Relaxed structures: Sc3GeN

Hydrostatic pressure was applied to Sc3GeN. The atoms and the lattice relaxed at each pressure.

Sc3GeN (Pm-3m), unstable to distortion according to a learned potential, relaxed in PBEsol (Quantum ESPRESSO):
{"group": "Pm-3m", "cell": {"a": 4.311}, "sites": [["Ge", "1a", 0, 0, 0], ["N", "1b", 0.5, 0.5, 0.5], ["Sc", "3c", 0, 0.5, 0.5]]}

Sc3GeN (Pm-3m), unstable to distortion according to a learned potential, relaxed in N12 (VASP):
{"group": "Pm-3m", "cell": {"a": 4.293}, "sites": [["Ge", "1a", 0, 0, 0], ["N", "1b", 0.5, 0.5, 0.5], ["Sc", "3c", 0, 0.5, 0.5]]}

Sc3GeN (Pm-3m), unstable to distortion according to a learned potential, relaxed in r2SCAN+SOC (our DFT code):
{"group": "Pm-3m", "cell": {"a": 4.347}, "sites": [["Ge", "1a", 0, 0, 0], ["N", "1b", 0.5, 0.5, 0.5], ["Sc", "3c", 0, 0.5, 0.5]]}

Sc3GeN (Pm-3m), unstable to distortion according to a learned potential, relaxed in HSE06 (our DFT code):
{"group": "Pm-3m", "cell": {"a": 4.339}, "sites": [["Ge", "1a", 0, 0, 0], ["N", "1b", 0.5, 0.5, 0.5], ["Sc", "3c", 0, 0.5, 0.5]]}

Sc3GeN (Pm-3m), unstable to distortion according to a learned potential, relaxed in HSE12 (our DFT code):
{"group": "Pm-3m", "cell": {"a": 4.334}, "sites": [["Ge", "1a", 0, 0, 0], ["N", "1b", 0.5, 0.5, 0.5], ["Sc", "3c", 0, 0.5, 0.5]]}

Sc3GeN (Pm-3m), unstable to distortion according to a learned potential, relaxed in LDA (CP2K):
{"group": "Pm-3m", "cell": {"a": 4.27}, "sites": [["Ge", "1a", 0, 0, 0], ["N", "1b", 0.5, 0.5, 0.5], ["Sc", "3c", 0, 0.5, 0.5]]}

Sc3GeN (Pm-3m), at 3 GPa, relaxed in r2SCAN (our DFT code):
{"group": "Pm-3m", "cell": {"a": 4.314}, "sites": [["Ge", "1a", 0, 0, 0], ["N", "1b", 0.5, 0.5, 0.5], ["Sc", "3c", 0, 0.5, 0.5]]}

Sc3GeN (Pm-3m), at 3 GPa, relaxed in PBEsol (Quantum ESPRESSO):
{"group": "Pm-3m", "cell": {"a": 4.278}, "sites": [["Ge", "1a", 0, 0, 0], ["N", "1b", 0.5, 0.5, 0.5], ["Sc", "3c", 0, 0.5, 0.5]]}

Sc3GeN (Pm-3m), at 3 GPa, relaxed in N12 (VASP):
{"group": "Pm-3m", "cell": {"a": 4.261}, "sites": [["Ge", "1a", 0, 0, 0], ["N", "1b", 0.5, 0.5, 0.5], ["Sc", "3c", 0, 0.5, 0.5]]}

Sc3GeN (Pm-3m), at 3 GPa, relaxed in r2SCAN+SOC (our DFT code):
{"group": "Pm-3m", "cell": {"a": 4.314}, "sites": [["Ge", "1a", 0, 0, 0], ["N", "1b", 0.5, 0.5, 0.5], ["Sc", "3c", 0, 0.5, 0.5]]}

Sc3GeN (Pm-3m), at 3 GPa, relaxed in HSE06 (our DFT code):
{"group": "Pm-3m", "cell": {"a": 4.306}, "sites": [["Ge", "1a", 0, 0, 0], ["N", "1b", 0.5, 0.5, 0.5], ["Sc", "3c", 0, 0.5, 0.5]]}

Sc3GeN (Pm-3m), at 3 GPa, relaxed in HSE12 (our DFT code):
{"group": "Pm-3m", "cell": {"a": 4.301}, "sites": [["Ge", "1a", 0, 0, 0], ["N", "1b", 0.5, 0.5, 0.5], ["Sc", "3c", 0, 0.5, 0.5]]}

Sc3GeN (Pm-3m), at 3 GPa, relaxed in LDA (CP2K):
{"group": "Pm-3m", "cell": {"a": 4.239}, "sites": [["Ge", "1a", 0, 0, 0], ["N", "1b", 0.5, 0.5, 0.5], ["Sc", "3c", 0, 0.5, 0.5]]}

Sc3GeN (Pm-3m), at 6 GPa, relaxed in r2SCAN (our DFT code):
{"group": "Pm-3m", "cell": {"a": 4.283}, "sites": [["Ge", "1a", 0, 0, 0], ["N", "1b", 0.5, 0.5, 0.5], ["Sc", "3c", 0, 0.5, 0.5]]}

Sc3GeN (Pm-3m), at 6 GPa, relaxed in PBEsol (Quantum ESPRESSO):
{"group": "Pm-3m", "cell": {"a": 4.248}, "sites": [["Ge", "1a", 0, 0, 0], ["N", "1b", 0.5, 0.5, 0.5], ["Sc", "3c", 0, 0.5, 0.5]]}

Sc3GeN (Pm-3m), at 6 GPa, relaxed in N12 (VASP):
{"group": "Pm-3m", "cell": {"a": 4.232}, "sites": [["Ge", "1a", 0, 0, 0], ["N", "1b", 0.5, 0.5, 0.5], ["Sc", "3c", 0, 0.5, 0.5]]}

Sc3GeN (Pm-3m), at 6 GPa, relaxed in r2SCAN+SOC (our DFT code):
{"group": "Pm-3m", "cell": {"a": 4.283}, "sites": [["Ge", "1a", 0, 0, 0], ["N", "1b", 0.5, 0.5, 0.5], ["Sc", "3c", 0, 0.5, 0.5]]}

Sc3GeN (Pm-3m), at 6 GPa, relaxed in HSE06 (our DFT code):
{"group": "Pm-3m", "cell": {"a": 4.276}, "sites": [["Ge", "1a", 0, 0, 0], ["N", "1b", 0.5, 0.5, 0.5], ["Sc", "3c", 0, 0.5, 0.5]]}

Sc3GeN (Pm-3m), at 6 GPa, relaxed in HSE12 (our DFT code):
{"group": "Pm-3m", "cell": {"a": 4.272}, "sites": [["Ge", "1a", 0, 0, 0], ["N", "1b", 0.5, 0.5, 0.5], ["Sc", "3c", 0, 0.5, 0.5]]}

Sc3GeN (Pm-3m), at 6 GPa, relaxed in LDA (CP2K):
{"group": "Pm-3m", "cell": {"a": 4.21}, "sites": [["Ge", "1a", 0, 0, 0], ["N", "1b", 0.5, 0.5, 0.5], ["Sc", "3c", 0, 0.5, 0.5]]}

Sc3GeN (Pm-3m), at 12 GPa, relaxed in r2SCAN (our DFT code):
{"group": "Pm-3m", "cell": {"a": 4.229}, "sites": [["Ge", "1a", 0, 0, 0], ["N", "1b", 0.5, 0.5, 0.5], ["Sc", "3c", 0, 0.5, 0.5]]}

Sc3GeN (Pm-3m), at 12 GPa, relaxed in PBEsol (Quantum ESPRESSO):
{"group": "Pm-3m", "cell": {"a": 4.195}, "sites": [["Ge", "1a", 0, 0, 0], ["N", "1b", 0.5, 0.5, 0.5], ["Sc", "3c", 0, 0.5, 0.5]]}

Sc3GeN (Pm-3m), at 12 GPa, relaxed in N12 (VASP):
{"group": "Pm-3m", "cell": {"a": 4.18}, "sites": [["Ge", "1a", 0, 0, 0], ["N", "1b", 0.5, 0.5, 0.5], ["Sc", "3c", 0, 0.5, 0.5]]}

Sc3GeN (Pm-3m), at 12 GPa, relaxed in r2SCAN+SOC (our DFT code):
{"group": "Pm-3m", "cell": {"a": 4.229}, "sites": [["Ge", "1a", 0, 0, 0], ["N", "1b", 0.5, 0.5, 0.5], ["Sc", "3c", 0, 0.5, 0.5]]}

Sc3GeN (Pm-3m), at 12 GPa, relaxed in HSE06 (our DFT code):
{"group": "Pm-3m", "cell": {"a": 4.223}, "sites": [["Ge", "1a", 0, 0, 0], ["N", "1b", 0.5, 0.5, 0.5], ["Sc", "3c", 0, 0.5, 0.5]]}

Sc3GeN (Pm-3m), at 12 GPa, relaxed in HSE12 (our DFT code):
{"group": "Pm-3m", "cell": {"a": 4.22}, "sites": [["Ge", "1a", 0, 0, 0], ["N", "1b", 0.5, 0.5, 0.5], ["Sc", "3c", 0, 0.5, 0.5]]}
